Relaxed structures: MgIn2Se4

In MgIn2Se4, every In atom was replaced by Al, Ga or Tl. Each began in the structure of MgIn2Se4, and the atoms and the lattice relaxed within its symmetry.

MgIn2Se4 (P-42m), relaxed in r2SCAN (our DFT code):
{"group": "P-42m", "cell": {"a": 5.817, "c": 5.94}, "sites": [["In", "2f", 0, 0.5, 0.5], ["Mg", "1a", 0, 0, 0], ["Se", "4n", 0.2662, 0.2662, 0.2311]]}

MgIn2Se4 (P-42m), relaxed in LDA (GPAW):
{"group": "P-42m", "cell": {"a": 5.702, "c": 5.727}, "sites": [["In", "2f", 0, 0.5, 0.5], ["Mg", "1a", 0, 0, 0], ["Se", "4n", 0.274, 0.274, 0.2218]]}

MgIn2Se4 (P-42m), relaxed in r2SCAN-L (VASP):
{"group": "P-42m", "cell": {"a": 5.82, "c": 5.903}, "sites": [["In", "2f", 0, 0.5, 0.5], ["Mg", "1a", 0, 0, 0], ["Se", "4n", 0.267, 0.267, 0.2273]]}

MgAl2Se4 (P-42m), relaxed in LDA (GPAW):
{"group": "P-42m", "cell": {"a": 5.389, "c": 5.783}, "sites": [["Al", "2f", 0, 0.5, 0.5], ["Mg", "1a", 0, 0, 0], ["Se", "4n", 0.2724, 0.2724, 0.25]]}

MgAl2Se4 (P-42m), relaxed in r2SCAN-L (VASP):
{"group": "P-42m", "cell": {"a": 5.45, "c": 5.897}, "sites": [["Al", "2f", 0, 0.5, 0.5], ["Mg", "1a", 0, 0, 0], ["Se", "4n", 0.2674, 0.2674, 0.2557]]}

MgGa2Se4 (P-42m), relaxed in r2SCAN (our DFT code):
{"group": "P-42m", "cell": {"a": 5.484, "c": 5.911}, "sites": [["Ga", "2f", 0, 0.5, 0.5], ["Mg", "1a", 0, 0, 0], ["Se", "4n", 0.2685, 0.2685, 0.253]]}

MgGa2Se4 (P-42m), relaxed in LDA (GPAW):
{"group": "P-42m", "cell": {"a": 5.418, "c": 5.736}, "sites": [["Ga", "2f", 0, 0.5, 0.5], ["Mg", "1a", 0, 0, 0], ["Se", "4n", 0.2746, 0.2746, 0.2444]]}

MgGa2Se4 (P-42m), relaxed in r2SCAN-L (VASP):
{"group": "P-42m", "cell": {"a": 5.488, "c": 5.86}, "sites": [["Ga", "2f", 0, 0.5, 0.5], ["Mg", "1a", 0, 0, 0], ["Se", "4n", 0.2697, 0.2697, 0.2493]]}

MgTl2Se4 (P-42m), relaxed in LDA (GPAW):
{"group": "P-42m", "cell": {"a": 5.825, "c": 5.639}, "sites": [["Mg", "1a", 0, 0, 0], ["Se", "4n", 0.2757, 0.2757, 0.2083], ["Tl", "2f", 0, 0.5, 0.5]]}

MgTl2Se4 (P-42m), relaxed in r2SCAN-L (VASP):
{"group": "P-42m", "cell": {"a": 5.984, "c": 5.84}, "sites": [["Mg", "1a", 0, 0, 0], ["Se", "4n", 0.2672, 0.2672, 0.2134], ["Tl", "2f", 0, 0.5, 0.5]]}

MgTl2Se4 (P-42m), held on the lattice of MgIn2Se4, relaxed in r2SCAN (our DFT code):
{"group": "P-42m", "cell": {"a": 5.817, "c": 5.94}, "sites": [["Mg", "1a", 0, 0, 0], ["Se", "4n", 0.2707, 0.2707, 0.2169], ["Tl", "2f", 0, 0.5, 0.5]]}

MgTl2Se4 (P-42m), held on the lattice of MgIn2Se4, relaxed in PBEsol (our DFT code):
{"group": "P-42m", "cell": {"a": 5.773, "c": 5.842}, "sites": [["Mg", "1a", 0, 0, 0], ["Se", "4n", 0.2767, 0.2767, 0.2108], ["Tl", "2f", 0, 0.5, 0.5]]}

MgTl2Se4 (P-42m), held on the lattice of MgIn2Se4, relaxed in LDA (GPAW):
{"group": "P-42m", "cell": {"a": 5.702, "c": 5.727}, "sites": [["Mg", "1a", 0, 0, 0], ["Se", "4n", 0.2787, 0.2787, 0.2079], ["Tl", "2f", 0, 0.5, 0.5]]}

MgTl2Se4 (P-42m), held on the lattice of MgIn2Se4, relaxed in r2SCAN-L (VASP):
{"group": "P-42m", "cell": {"a": 5.82, "c": 5.904}, "sites": [["Mg", "1a", 0, 0, 0], ["Se", "4n", 0.2718, 0.2718, 0.2114], ["Tl", "2f", 0, 0.5, 0.5]]}
